Relaxed structures: CuO

In CuO, one Cu atom in 16 was replaced by Te or Bi. All runs used one cell of 32 atoms, in which the atoms and the lattice relaxed.

CuO (P42/mmc), relaxed in r2SCAN+SOC:
{"group": "P4_2/mmc", "cell": {"a": 2.894, "c": 5.125}, "sites": [["Cu", "2d", 0, 0.5, 0.5], ["O", "2e", 0, 0, 0.25]]}

CuO (P42/mmc), relaxed in HSEsol:
{"group": "P4_2/mmc", "cell": {"a": 2.882, "c": 5.065}, "sites": [["Cu", "2d", 0, 0.5, 0.5], ["O", "2e", 0, 0, 0.25]]}

Te substituting for Cu in CuO (P42/mmc), 1 in 16, relaxed in r2SCAN:
{"group": "Fmmm", "cell": {"a": 10.345, "b": 11.585, "c": 11.892}, "sites": [["Cu", "4b", 0, 0, 0.5], ["Cu", "8c", 0, 0.25, 0.25], ["Cu", "8h", 0, 0.2462, 0], ["Cu", "8i", 0, 0, 0.2596], ["Cu", "32p", 0.2465, 0.1274, 0.3707], ["O", "16n", 0.125, 0, 0.381], ["O", "16n", 0.1333, 0, 0.1424], ["O", "32p", 0.1241, 0.2488, 0.1269], ["Te", "4a", 0, 0, 0]]}

Te substituting for Cu in CuO (P42/mmc), 1 in 16, relaxed in PBEsol:
{"group": "Fmmm", "cell": {"a": 10.286, "b": 11.571, "c": 11.887}, "sites": [["Cu", "4a", 0, 0, 0], ["Cu", "8c", 0, 0.25, 0.25], ["Cu", "8h", 0, 0.2451, 0.5], ["Cu", "8i", 0, 0, 0.2406], ["Cu", "32p", 0.2463, 0.1274, 0.1296], ["O", "16n", 0.1249, 0, 0.1194], ["O", "16n", 0.1334, 0, 0.3572], ["O", "32p", 0.1238, 0.2485, 0.3732], ["Te", "4b", 0, 0, 0.5]]}

Te substituting for Cu in CuO (P42/mmc), 1 in 16, relaxed in r2SCAN+SOC:
{"group": "Fmmm", "cell": {"a": 10.342, "b": 11.585, "c": 11.897}, "sites": [["Cu", "4b", 0, 0, 0.5], ["Cu", "8c", 0, 0.25, 0.25], ["Cu", "8h", 0, 0.2464, 0], ["Cu", "8i", 0, 0, 0.2598], ["Cu", "32p", 0.2466, 0.1274, 0.3707], ["O", "16n", 0.1251, 0, 0.3811], ["O", "16n", 0.1332, 0, 0.143], ["O", "32p", 0.1241, 0.2489, 0.1269], ["Te", "4a", 0, 0, 0]]}

Te substituting for Cu in CuO (P42/mmc), 1 in 16, relaxed in HSEsol:
{"group": "Fmmm", "cell": {"a": 10.239, "b": 11.488, "c": 11.847}, "sites": [["Cu", "4b", 0, 0, 0.5], ["Cu", "8c", 0, 0.25, 0.25], ["Cu", "8h", 0, 0.2456, 0], ["Cu", "8i", 0, 0, 0.2575], ["Cu", "32p", 0.246, 0.1282, 0.3719], ["O", "16n", 0.1251, 0, 0.3826], ["O", "16n", 0.1359, 0, 0.1393], ["O", "32p", 0.1239, 0.2484, 0.1271], ["Te", "4a", 0, 0, 0]]}

Te substituting for Cu in CuO (P42/mmc), 1 in 16, relaxed in HSE06:
{"group": "Fmmm", "cell": {"a": 10.333, "b": 11.638, "c": 12.005}, "sites": [["Cu", "4a", 0, 0, 0], ["Cu", "8c", 0, 0.25, 0.25], ["Cu", "8h", 0, 0.2452, 0.5], ["Cu", "8i", 0, 0, 0.243], ["Cu", "32p", 0.246, 0.1281, 0.1277], ["O", "16n", 0.1249, 0, 0.1175], ["O", "16n", 0.1358, 0, 0.3623], ["O", "32p", 0.1241, 0.2485, 0.3728], ["Te", "4b", 0, 0, 0.5]]}

Bi substituting for Cu in CuO (P42/mmc), 1 in 16, relaxed in r2SCAN:
{"group": "Fmmm", "cell": {"a": 10.369, "b": 11.513, "c": 12.026}, "sites": [["Bi", "4b", 0, 0, 0.5], ["Cu", "4a", 0, 0, 0], ["Cu", "8c", 0, 0.25, 0.25], ["Cu", "8h", 0, 0.2474, 0.5], ["Cu", "8i", 0, 0, 0.2381], ["Cu", "32p", 0.2453, 0.1271, 0.1311], ["O", "16n", 0.1237, 0, 0.1169], ["O", "16n", 0.1367, 0, 0.348], ["O", "32p", 0.1236, 0.2472, 0.3735]]}

Bi substituting for Cu in CuO (P42/mmc), 1 in 16, relaxed in PBEsol:
{"group": "Fmmm", "cell": {"a": 10.304, "b": 11.515, "c": 12.013}, "sites": [["Bi", "4b", 0, 0, 0.5], ["Cu", "4a", 0, 0, 0], ["Cu", "8c", 0, 0.25, 0.25], ["Cu", "8h", 0, 0.2475, 0.5], ["Cu", "8i", 0, 0, 0.2381], ["Cu", "32p", 0.2453, 0.1271, 0.1312], ["O", "16n", 0.1238, 0, 0.1173], ["O", "16n", 0.1368, 0, 0.3476], ["O", "32p", 0.1233, 0.2472, 0.3736]]}

Bi substituting for Cu in CuO (P42/mmc), 1 in 16, relaxed in r2SCAN+SOC:
{"group": "Fmmm", "cell": {"a": 10.358, "b": 11.509, "c": 12.049}, "sites": [["Bi", "4a", 0, 0, 0], ["Cu", "4b", 0, 0, 0.5], ["Cu", "8c", 0, 0.25, 0.25], ["Cu", "8h", 0, 0.2473, 0], ["Cu", "8i", 0, 0, 0.2625], ["Cu", "32p", 0.2455, 0.1271, 0.3685], ["O", "16n", 0.1239, 0, 0.3832], ["O", "16n", 0.1368, 0, 0.1532], ["O", "32p", 0.1236, 0.2475, 0.1266]]}

Bi substituting for Cu in CuO (P42/mmc), 1 in 16, relaxed in HSEsol:
{"group": "Fmmm", "cell": {"a": 10.267, "b": 11.398, "c": 12.001}, "sites": [["Bi", "4b", 0, 0, 0.5], ["Cu", "4a", 0, 0, 0], ["Cu", "8c", 0, 0.25, 0.25], ["Cu", "8h", 0, 0.2476, 0.5], ["Cu", "8i", 0, 0, 0.2394], ["Cu", "32p", 0.2446, 0.1273, 0.1305], ["O", "16n", 0.1239, 0, 0.1156], ["O", "16n", 0.1381, 0, 0.3499], ["O", "32p", 0.1241, 0.2464, 0.3722]]}

Bi substituting for Cu in CuO (P42/mmc), 1 in 16, relaxed in HSE06:
{"group": "Fmmm", "cell": {"a": 10.363, "b": 11.545, "c": 12.16}, "sites": [["Bi", "4a", 0, 0, 0], ["Cu", "4b", 0, 0, 0.5], ["Cu", "8c", 0, 0.25, 0.25], ["Cu", "8h", 0, 0.2473, 0], ["Cu", "8i", 0, 0, 0.2601], ["Cu", "32p", 0.2446, 0.1272, 0.3698], ["O", "16n", 0.1238, 0, 0.3844], ["O", "16n", 0.1379, 0, 0.1487], ["O", "32p", 0.1244, 0.2465, 0.128]]}
